Hexagonal Y3Mn8Pb4 from first principles

The starting structure is that of Y3Co8Sn4 (P63mc), with Co replaced by Mn, and Sn replaced by Pb.

VASP relaxed the atoms and the lattice in PBE, with PBE PAW potentials (Mn_pv, Y_sv, Pb_d), a 520 eV cutoff, Gaussian smearing of 0.1 eV and 3×3×4 k-points along the computed cell's own vectors. The spins are collinear and spin–orbit coupling is left out, so no moment has an orbital part. An atom's moment is the part within a sphere round it, so the atoms' moments needn't add up to the cell's. In a test, such moments on V to Ni lay typically 0.2 to 0.4 μB from measured ordered moments.

Computing times, on virtual CPUs of a shared Intel Xeon server
Method | k-points | Work | Runs | Total CPU time
PBE (VASP) | 3×3×4 | 1 cell of 30 atoms, relaxed | 6 | 19 h
A total includes any relaxation, mostly from another method's geometry, and further runs for band edges, spin states, other properties or references, whose cells and meshes can differ.

The PBE formation energy is against the pure elements, each relaxed by the same method, and has no fitted corrections. In a test on known compounds, such values lay typically 0.05 eV per atom from measured enthalpies, and over 0.18 in one case of ten.

Property | Method and value
Net spin moment of the 30-atom cell | PBE gives 31.70 μB
Formation energy | PBE gives 0.079 eV/atom
Volume | PBE gives 19.42 Å³ per atom

In PBE the state given has antiparallel spins that don't cancel, and no gap or one of under 0.1 eV. Its spins started with sizes of 4 μB on Mn. The crystal was relaxed from a start with parallel spins. No other order was tried, so the true one is left open. The relaxation kept the symmetry of the atoms and their starting spins. Any distortions of under 0.02 Å were then averaged out.

As the formation energy is positive, the crystal is unstable against its elements in this method.

The crystal is hexagonal, P63mc (No. 186), with a = 9.169 Å, c = 8.001 Å. These and the sites are of the conventional cell, and the computed one has 30 atoms.

Element | Site | Position | Spin moment in PBE (μB)
Mn | 6c | 0.0939, 0.1878, 0.4681 | 2.26
Mn | 2a | 0, 0, 0.2112 | −2.08
Mn | 2b | 2/3, 1/3, 0.3882 | 3.25
Mn | 6c | 0.1593, 0.3185, 0.1432 | 2.85
Y | 6c | 0.5258, 0.0517, 0.0018 | −0.20
Pb | 6c | 0.3482, 0.1741, 0.2817 | −0.06
Pb | 2b | 1/3, 2/3, 0.2256 | −0.04